Crystal record: K4H4Te3S (P1)

K4H4Te3S was derived from KHTe (P1) by replacing 25% of the Te by S in an ordered pattern.

Structure relaxed by PBEsol in our DFT code. Also run on that structure: the hybrid HSE06 (VASP). Relaxed separately: the machine-learned potential PET-MAD-S 1.6+D3(BJ).

Computing times, on virtual CPUs of a shared Intel Xeon server
Method | k-points | One run
PBEsol (our DFT code) | 5×4×4 | 2.2 min on 1 CPU
HSE06 (VASP) | 3×2×2 | not given
PET-MAD-S 1.6+D3(BJ) | n/a | under 1 s on 1 CPU
One run is the wall time to compute the 12-atom cell from scratch, at fixed geometry with those k-points, plus any analysis of its bands, orbitals and charges, which differs between methods.

Spin-orbit coupling is left out of the properties listed below, though the crystal holds Te. The formation energy's elemental references include the S8 molecule.

The crystal is triclinic (P1). Its primitive cell in extended XYZ format, in Å:
12
Lattice="-2.9572 4.8172 0.1677 -2.8725 -4.4807 5.9891 5.3216 0.1567 5.7017" pbc="T T T"
H -0.698 -2.715 5.85
H 1.886 2.037 5.904
H 2.326 1.406 5.81
H -3.264 1.441 5.925
K -0.447 0.545 11.746
K -0.372 0.23 5.783
K -0.152 -2.655 8.927
K -2.931 1.547 3.049
S -3.199 -1.165 4.857
Te -0.547 3.545 4.59
Te 2.634 -1.422 7.246
Te -2.959 -1.34 7.35

At 0 K, PBEsol finds a vibration that is very soft or unstable. Its PBEsol energy of mixing from KHTe and KHS in the P1 structure is +11 meV/atom.

Property | Method and value
Band gap (eV) | PBEsol gives 0.47, HSE06 gives 1.31
Formation energy (eV/atom) | PBEsol gives −0.554, PET-MAD-S 1.6+D3(BJ) gives −0.691
Volume per atom (Å³) | PBEsol gives 26.22, PET-MAD-S 1.6+D3(BJ) gives 26.55
Bulk modulus (GPa) | PBEsol gives 15

In PBEsol the gap is indirect; the valence edge is mainly Te p and S p. GAM in the program VASP has no result, as its relaxation didn't settle in 14 steps. r2SCAN in our DFT code has no result, as its relaxation didn't settle in 14 steps.